CaInLiS3 (C2/m)

CaInLiS3 was modelled from CaYAgS3 (C2/m) by replacing Ag by Li, then replacing Y by In.

How was it computed?
We optimised the atoms and lattice with plane-wave r2SCAN, keeping the symmetry. We then ran the hybrid HSE06 on the result. For comparison we relaxed it with PBEsol.

Computing times, on virtual CPUs of a shared Intel Xeon server
Method | k-points | One run
r2SCAN | 7×4×7 | 3.6 min on 1 CPU
PBEsol | 7×4×7 | 2 min on 1 CPU
r2SCAN+rVV10 | 7×4×7 | 1.9 min on 1 CPU
HSE06 | 4×2×4 | 1.7 min on 1 CPU
DD-r2SCANH+SOC | 4×2×4 | 5.3 min on 6 CPUs
One run is the wall time to compute the 12-atom cell from scratch, at fixed geometry with those k-points, plus any analysis of its bands, orbitals and charges, which differs between methods. One run of DD-r2SCANH+SOC leaves out the run for its permittivity.

The formation energy's elemental references include the S8 molecule.

Where are the atoms?
The crystal is monoclinic (C2/m). Its primitive cell in POSCAR format:
CaInLiS3
1.0
0 3.7935 0
-1.8978 0 7.7626
8.2146 -1.8967 -0.0458
S Ca In Li
6 2 2 2
Direct
0 0 0
0.5 0.5 0
0.1694 0.3563 0.3388
0.8306 0.6437 0.6612
0.1792 0.8177 0.3585
0.8208 0.1823 0.6415
0.3689 0.9369 0.7377
0.6311 0.0631 0.2623
0.3328 0.4118 0.6655
0.6672 0.5882 0.3345
0.0067 0.7001 0.0135
0.9933 0.2999 0.9865

Li has 5 S at 2.43 to 2.82 Å; Ca has 7 S at 2.82 to 3.03 Å; In has 6 S at 2.61 to 2.67 Å.

What is known of its stability?
At 0 K, r2SCAN finds no imaginary vibration at the zone centre.

What does the calculation predict?
Property | Method and value
Band gap (eV) | r2SCAN gives 1.92, HSE06 gives 2.46, PBEsol gives 1.47
Formation energy (eV/atom) | r2SCAN gives −1.505, PBEsol gives −1.312
Volume per atom (Å³) | r2SCAN gives 20.13, PBEsol gives 19.62
Mean static permittivity | r2SCAN gives 21.1, PBEsol gives 21.5
Bulk modulus (GPa) | PBEsol gives 63
Harmonic-mean electron mass (m_e) | r2SCAN gives 0.942, PBEsol gives 0.843

In r2SCAN the gap is indirect; the valence edge is mainly S p; the conduction edge is mainly In s and S p.